Computed properties of ZrWMo2Se2Te6 (Pm)

ZrWMo2Se2Te6 was built from WMoSeTe3 (Pm; itself made from MoTe2 by substitution) by replacing 50% of the W by Zr in an ordered pattern.

VASP relaxed the cell in rev-vdW-DF2, with PBE PAW potentials (Se, Zr_sv, Mo_sv, Te, W_sv), a 450 eV cutoff, Gaussian smearing of 0.1 eV. That geometry also served for r2SCAN+rVV10 (VASP).

Computing times, on virtual CPUs of a shared server
Method | k-points | One run
rev-vdW-DF2 (VASP) | 6×10×3 | 2 min on 12 CPUs
r2SCAN+rVV10 (VASP) | 6×10×3 | 8.5 min on 6 CPUs
One run is the wall time to compute the 12-atom cell from scratch, at fixed geometry with those k-points, plus any analysis of its bands, orbitals and charges, which differs between methods.

The density of states is a broadened average over interpolated bands, and can be 20% or more from the value at the Fermi level itself.

Method | Formation energy (eV/atom) | Volume per atom (Å³) | Density of states within 0.4 eV of E_F (states/eV per atom)
rev-vdW-DF2 | −0.386 | 25.20 | 0.44
r2SCAN+rVV10 | n/a | n/a | 0.38

It has no band gap in rev-vdW-DF2, and the states at the Fermi level are mainly W d, Te p and Zr d.

Its rev-vdW-DF2 energy of mixing from WMoSeTe3 and ZrMoSeTe3 in the Pm structure is +26 meV/atom.

The crystal is monoclinic (Pm). Its primitive cell in POSCAR format:
ZrWMo2Se2Te6
1.0
6.1632 0 0.0014
0 3.5191 0
0.0037 0 13.9451
Se Mo Te Zr W
2 2 6 1 1
Direct
0.1715 0.5 0.1314
0.8174 0.5 0.6355
0.3318 0 0.2459
0.8446 0.5 0.2452
0.342 0 0.6039
0.17 0.5 0.3783
0.3339 0 0.8913
0.6699 0 0.1166
0.6709 0 0.3741
0.8207 0.5 0.8818
0.1739 0.5 0.7469
0.6535 0 0.7492